Relaxed structures: RuB

The crystal structure of RuB was changed from P-6m2 to P63/mmc or Immm. The composition was held, and the atoms and the lattice relaxed within each structure's symmetry.

RuB (P63/mmc), relaxed in SOGGA (VASP):
{"group": "P6_3/mmc", "cell": {"a": 2.827, "c": 5.73}, "sites": [["B", "2c", "1/3", "2/3", 0.25], ["Ru", "2a", 0, 0, 0]]}

RuB (Immm), relaxed in SOGGA (VASP):
{"group": "Immm", "cell": {"a": 2.871, "b": 4.92, "c": 5.684}, "sites": [["B", "4g", 0, 0.3165, 0], ["Ru", "4i", 0, 0, 0.2522]]}
